Relaxed structures: Nb2TiC3

One point defect at a time was put into Nb2TiC3: C vacancy (site 1 of 2); Ti-on-Nb antisite (site 2 of 3); Nb vacancy (site 3 of 3). The perfect cell has 36 atoms. Its lattice was held, and the atoms relaxed.

Nb2TiC3 (C2/m), relaxed in PBEsol:
{"group": "C2/m", "cell": {"a": 5.391, "b": 9.338, "c": 5.389, "beta": 109.46}, "sites": [["C", "4i", 0.2444, 0.5, 0.246], ["C", "8j", 0.2493, 0.3314, 0.7548], ["Nb", "2a", 0, 0, 0], ["Nb", "2d", 0, 0.5, 0.5], ["Nb", "4h", 0, 0.168, 0.5], ["Ti", "4g", 0, 0.3333, 0]]}

A neutral C vacancy (site 1 of 2) in Nb2TiC3 (C2/m), 36-atom cell, relaxed in r2SCAN:
35
Lattice="-0.9133 -4.7035 -5.1174 -0.9133 4.7035 -5.1174 7.2327 0 -5.1286" pbc="T T T"
Nb 5.378 0 -15.342
Nb 1.833 0 -12.807
C 5.398 -3.103 -11.501
C 2.691 -1.58 -11.488
C -0.002 0 -11.517
C 2.691 1.58 -11.488
C 5.398 3.103 -11.501
Nb 3.507 0 -10.163
C 4.533 -1.594 -8.983
C 1.77 0 -8.984
C 4.533 1.594 -8.983
Nb 0.081 0 -7.763
Nb -0.026 -3.11 -7.656
Nb 5.37 -3.062 -7.733
Nb 5.449 0 -7.717
Nb -0.026 3.11 -7.656
Nb 5.37 3.062 -7.733
Nb 2.703 -1.607 -7.647
Nb 2.703 1.607 -7.647
C 0.876 -1.582 -6.374
C 3.63 0 -6.38
C 0.876 1.582 -6.374
Ti 1.798 -3.111 -5.153
Ti 1.798 3.111 -5.153
Ti -0.849 -1.653 -5.066
Ti 4.529 -1.575 -5.144
Nb 1.76 0 -5.11
Ti 4.529 1.575 -5.144
Ti -0.849 1.653 -5.066
C 0.001 -3.114 -3.873
C 2.72 -1.572 -3.859
C -0.034 0 -3.869
C 5.399 0 -3.863
C 2.72 1.572 -3.859
C 0.001 3.114 -3.873

A neutral C vacancy (site 1 of 2) in Nb2TiC3 (C2/m), 36-atom cell, relaxed in PBEsol:
35
Lattice="-0.9071 -4.6689 -5.0804 -0.9071 4.6689 -5.0804 7.1794 0 -5.0908" pbc="T T T"
Nb 5.343 0 -15.234
Nb 1.812 0 -12.708
C 5.358 -3.079 -11.416
C 2.671 -1.569 -11.404
C -0.001 0 -11.43
C 2.671 1.569 -11.404
C 5.358 3.079 -11.416
Ti 3.588 -3.104 -10.184
Ti 3.588 3.104 -10.184
Nb 3.487 0 -10.097
C 4.499 -1.584 -8.92
C 1.757 0 -8.92
C 4.499 1.584 -8.92
Nb 5.334 -3.047 -7.676
Nb 0.072 0 -7.7
Nb 5.401 0 -7.655
Nb 5.334 3.047 -7.676
Nb -0.026 -3.09 -7.604
Nb 2.683 -1.589 -7.594
Nb 2.683 1.589 -7.594
Nb -0.026 3.09 -7.604
C 0.869 -1.571 -6.328
C 3.605 0 -6.33
C 0.869 1.571 -6.328
Ti 1.784 -3.09 -5.111
Nb 1.752 0 -5.078
Ti 1.784 3.09 -5.111
Ti -0.848 -1.635 -5.031
Ti -0.848 1.635 -5.031
C 0.001 -3.09 -3.846
C 2.7 -1.562 -3.833
C -0.034 0 -3.842
C 5.359 0 -3.836
C 2.7 1.562 -3.833
C 0.001 3.09 -3.846

A neutral Ti-on-Nb antisite (site 2 of 3) in Nb2TiC3 (C2/m), 36-atom cell, relaxed in r2SCAN:
{"group": "C2/m", "cell": {"a": 10.397, "b": 9.407, "c": 8.867, "beta": 115.22}, "sites": [["C", "4i", 0.0027, 0.5, 0.2546], ["C", "4i", 0.1637, 0, 0.0807], ["C", "4i", 0.1698, 0, 0.586], ["C", "8j", 0.0014, 0.1686, 0.248], ["C", "8j", 0.1653, 0.3317, 0.0852], ["C", "8j", 0.166, 0.3334, 0.5805], ["Nb", "2b", 0, 0.5, 0], ["Nb", "4h", 0, 0.1697, 0.5], ["Nb", "4i", 0.1667, 0, 0.8321], ["Nb", "4i", 0.1676, 0, 0.3347], ["Nb", "8j", 0.1661, 0.3321, 0.8317], ["Ti", "2d", 0, 0.5, 0.5], ["Ti", "4g", 0, 0.167, 0], ["Ti", "8j", 0.1654, 0.3343, 0.3342]]}

A neutral Ti-on-Nb antisite (site 2 of 3) in Nb2TiC3 (C2/m), 36-atom cell, relaxed in PBEsol:
{"group": "C2/m", "cell": {"a": 10.321, "b": 9.338, "c": 8.801, "beta": 115.22}, "sites": [["C", "4i", 0.003, 0.5, 0.2549], ["C", "4i", 0.1635, 0, 0.0808], ["C", "4i", 0.1699, 0, 0.5859], ["C", "8j", 0.0016, 0.1687, 0.248], ["C", "8j", 0.1652, 0.3315, 0.0853], ["C", "8j", 0.1661, 0.3334, 0.5804], ["Nb", "2b", 0, 0.5, 0], ["Nb", "4h", 0, 0.1691, 0.5], ["Nb", "4i", 0.1666, 0, 0.8325], ["Nb", "4i", 0.1676, 0, 0.3345], ["Nb", "8j", 0.1661, 0.3326, 0.8319], ["Ti", "2d", 0, 0.5, 0.5], ["Ti", "4g", 0, 0.1669, 0], ["Ti", "8j", 0.1658, 0.3341, 0.3341]]}

A neutral Nb vacancy (site 3 of 3) in Nb2TiC3 (C2/m), 36-atom cell, relaxed in r2SCAN:
35
Lattice="-0.9133 -4.7035 -5.1174 -0.9133 4.7035 -5.1174 7.2327 0 -5.1286" pbc="T T T"
C 0.027 -0.053 -11.466
C 5.429 -0.012 -11.524
C 5.403 3.129 -11.519
Ti 3.604 -3.131 -10.242
Ti 0.88 -1.606 -10.164
Nb 3.604 -0.006 -10.242
C 1.861 -3.128 -8.992
C 4.518 -1.587 -8.985
C 1.78 -0.012 -8.961
C 4.525 1.587 -8.99
C 1.806 3.129 -8.966
Nb 5.435 -3.12 -7.72
Nb -0.012 -0.071 -7.678
Nb 5.476 0.02 -7.722
Nb 5.48 3.1 -7.728
Nb 2.645 -4.684 -7.645
Nb 2.642 -1.604 -7.64
Nb 2.686 1.584 -7.648
C 3.597 -3.116 -6.377
C 0.918 -1.537 -6.359
C 3.624 0.004 -6.381
C 0.889 1.583 -6.36
C 6.261 1.576 -6.375
C 3.603 3.117 -6.382
Ti -0.905 -1.606 -5.192
Ti 1.762 -3.132 -5.135
Ti 4.517 -1.555 -5.125
Ti -0.873 1.572 -5.104
Nb 1.79 0.054 -5.024
C -0.001 -3.121 -3.879
C -0.052 -0.053 -3.89
C 5.41 0.004 -3.869
C -0.03 3.166 -3.88
Nb 0.901 -1.535 -2.561
Nb 0.012 0.054 -0.097

A neutral Nb vacancy (site 3 of 3) in Nb2TiC3 (C2/m), 36-atom cell, relaxed in PBEsol:
35
Lattice="-0.9071 -4.6689 -5.0804 -0.9071 4.6689 -5.0804 7.1794 0 -5.0908" pbc="T T T"
C 5.32 -3.102 -11.411
C 0.021 -0.042 -11.39
C 5.39 -0.009 -11.433
C 5.363 3.104 -11.428
Ti 3.577 -3.108 -10.168
Nb 3.577 -0.004 -10.168
Ti 0.876 -1.592 -10.101
C 1.834 -3.102 -8.924
C 4.485 -1.576 -8.922
C 1.764 -0.009 -8.903
C 4.49 1.577 -8.925
C 1.791 3.104 -8.907
Nb 5.392 -3.1 -7.653
Nb 5.424 0.016 -7.657
Nb 5.427 3.084 -7.663
Nb 2.637 -4.652 -7.598
Nb 2.634 -1.585 -7.592
Nb -0.013 -0.06 -7.622
Nb 2.669 1.569 -7.602
C 3.571 -3.092 -6.33
C 0.902 -1.538 -6.318
C 3.599 0.004 -6.332
C 0.88 1.572 -6.316
C 3.576 3.093 -6.333
Ti 1.756 -3.109 -5.098
Ti -0.901 -1.592 -5.144
Ti 4.484 -1.547 -5.087
Ti -0.874 1.559 -5.066
Nb 1.778 0.047 -5.004
C -0.047 -0.042 -3.854
C 0.001 -3.097 -3.848
C 5.369 0.004 -3.843
C -0.021 3.13 -3.846
Nb 0.894 -1.526 -2.542
Nb 0.01 0.047 -0.08
